Relaxed structures: In3GaSe4

In strained In3GaSe4, one Ga atom in 4 was replaced by Cd or Pb. All runs used one cell of 32 atoms, in which the atoms and the lattice normal to the strained plane relaxed.

In3GaSe4 (Cm), under +1% of biaxial strain in the (10-10) plane, relaxed in PBE+D3(BJ):
{"group": "Cm", "cell": {"a": 6.842, "b": 4.005, "c": 16.642, "beta": 90.01}, "sites": [["Ga", "2a", 0.1648, 0.5, 0.9164], ["In", "2a", 0.003, 0, 0.4171], ["In", "2a", 0.0031, 0, 0.5851], ["In", "2a", 0.1656, 0.5, 0.0746], ["Se", "2a", 0.1679, 0.5, 0.3378], ["Se", "2a", 0.1679, 0.5, 0.6645], ["Se", "2a", 0.3304, 0, 0.1538], ["Se", "2a", 0.3305, 0, 0.8507]]}

Cd substituting for Ga in In3GaSe4 (Cm), under +1% of biaxial strain in the (10-10) plane, 1 in 4, relaxed in PBE+D3(BJ):
32
Lattice="4.0052 -0.0006 -6.9086 4.0052 0.0006 6.9086 -4.0052 -16.6421 -0.0014" pbc="T T T"
Se 2.003 -11.052 -5.753
Se 2.003 -5.624 -5.755
Se -0.096 -14.111 -4.56
Se 3.98 -2.603 -4.599
In 2.003 -9.738 -3.446
In 2.003 -6.93 -3.446
Ga -0.06 -15.221 -2.343
Se 0.006 -11.058 -2.299
Se 4 -11.058 -2.299
Se -0.004 -5.627 -2.3
Se 4.009 -5.627 -2.3
In 3.978 -1.233 -2.322
Se -2.003 -14.109 -1.27
Se 2.003 -14.257 -1.161
Se 2.003 -2.603 -1.187
Se 6.008 -2.489 -1.159
In 0.001 -9.745 0.006
In 4.005 -9.745 0.006
In -0.004 -6.94 0.005
In 4.009 -6.94 0.005
Cd -2.003 -15.215 1.147
In 2.003 -1.322 1.148
Ga 2.003 -15.22 1.212
Se 2.003 -11.057 1.152
Se 2.003 -5.641 1.158
In 6.008 -1.233 1.179
Se 0.096 -14.11 2.348
Se 4.03 -2.602 2.31
In 2.003 -9.759 3.464
In 2.003 -6.95 3.465
Ga 0.06 -15.221 4.565
In 4.033 -1.232 4.586

Pb substituting for Ga in In3GaSe4 (Cm), under +1% of biaxial strain in the (10-10) plane, 1 in 4, spin-polarized, relaxed in PBE+D3(BJ):
32
Lattice="4.0052 0.0006 -6.9452 4.0052 -0.0006 6.9452 -4.0052 -16.6421 0.0014" pbc="T T T"
Se 2.003 -11.037 -5.784
Se 2.003 -5.618 -5.795
Se 3.912 -2.66 -4.574
Se -0.186 -14.015 -4.519
In 2.003 -9.713 -3.476
In 2.003 -6.914 -3.478
Ga -0.04 -15.227 -2.336
Se 0.013 -11.03 -2.311
Se 3.993 -11.03 -2.311
Se -0.009 -5.633 -2.313
Se 4.015 -5.633 -2.313
In 3.985 -1.23 -2.324
Se -2.003 -14.011 -1.373
Se 2.003 -2.665 -1.266
Se 2.003 -14.213 -1.154
Se 6.008 -2.494 -1.155
In 0 -9.729 0.002
In 4.005 -9.729 0.002
In -0.006 -6.934 0
In 4.011 -6.934 0
Se 2.003 -11.041 1.147
Pb -2.003 -15.231 1.156
Ga 2.003 -15.227 1.207
Se 2.003 -5.64 1.161
In 2.003 -1.611 1.156
In 6.008 -1.231 1.181
Se 0.186 -14.015 2.426
Se 4.099 -2.661 2.372
In 2.003 -9.753 3.47
In 2.003 -6.953 3.474
Ga 0.04 -15.227 4.61
In 4.025 -1.231 4.621
